Relaxed structures: IrCuAl2

The outermost plane of Al on both faces of a (110) film of IrCuAl2 was replaced by Ti, Ga or Ta. The film has 16 atoms in its cell. They relaxed, at the in-plane lattice that an earlier step gave it.

A (110) film of IrCuAl2, about 8 Å thick, relaxed in PBEsol (VASP):
16
Lattice="5.9793 0 0 0 4.1935 0 0 0 19.2903" pbc="T T F"
Al 1.566 2.097 6.348
Al 4.413 2.097 6.348
Cu 0 0 6.504
Ir 2.99 0 6.596
Cu 0 2.097 8.522
Al 1.487 0 8.575
Al 4.493 0 8.575
Ir 2.99 2.097 8.645
Ir 2.99 0 10.645
Al 1.487 2.097 10.716
Al 4.493 2.097 10.716
Cu 0 0 10.769
Ir 2.99 2.097 12.694
Cu 0 2.097 12.786
Al 1.566 0 12.942
Al 4.413 0 12.942

A (110) film of IrCuAl2, about 8 Å thick, with Ti for the outermost Al, spin-polarized, relaxed in PBEsol (VASP):
16
Lattice="5.9793 0 0 0 4.1935 0 0 0 19.5945" pbc="T T F"
Ti 1.566 2.097 6.453
Ti 4.413 2.097 6.453
Ir 2.99 0 6.749
Cu 0 0 6.771
Cu 0 2.097 8.618
Ir 2.99 2.097 8.719
Al 1.464 0 8.769
Al 4.515 0 8.769
Al 1.464 2.097 10.825
Al 4.515 2.097 10.825
Ir 2.99 0 10.875
Cu 0 0 10.976
Cu 0 2.097 12.824
Ir 2.99 2.097 12.846
Ti 1.566 0 13.141
Ti 4.413 0 13.141

A (110) film of IrCuAl2, about 8 Å thick, with Ga for the outermost Al, relaxed in PBEsol (VASP):
16
Lattice="5.9793 0 0 0 4.1935 0 0 0 19.5945" pbc="T T F"
Ga 1.538 2.097 6.422
Ga 4.441 2.097 6.422
Cu 0 0 6.663
Ir 2.99 0 6.749
Al 1.492 0 8.738
Al 4.487 0 8.738
Cu 0 2.097 8.68
Ir 2.99 2.097 8.793
Ir 2.99 0 10.802
Cu 0 0 10.914
Al 1.492 2.097 10.856
Al 4.487 2.097 10.856
Ir 2.99 2.097 12.845
Cu 0 2.097 12.931
Ga 1.538 0 13.173
Ga 4.441 0 13.173

A (110) film of IrCuAl2, about 8 Å thick, with Ta for the outermost Al, relaxed in PBEsol (VASP):
16
Lattice="5.9793 0 0 0 4.1935 0 0 0 19.5945" pbc="T T F"
Ta 1.491 2.097 6.444
Ta 4.488 2.097 6.444
Cu 0 0 6.689
Ir 2.99 0 6.683
Cu 0 2.097 8.706
Ir 2.99 2.097 8.723
Al 1.452 0 8.752
Al 4.527 0 8.752
Al 1.452 2.097 10.843
Al 4.527 2.097 10.843
Cu 0 0 10.888
Ir 2.99 0 10.871
Cu 0 2.097 12.905
Ir 2.99 2.097 12.912
Ta 1.491 0 13.15
Ta 4.488 0 13.15
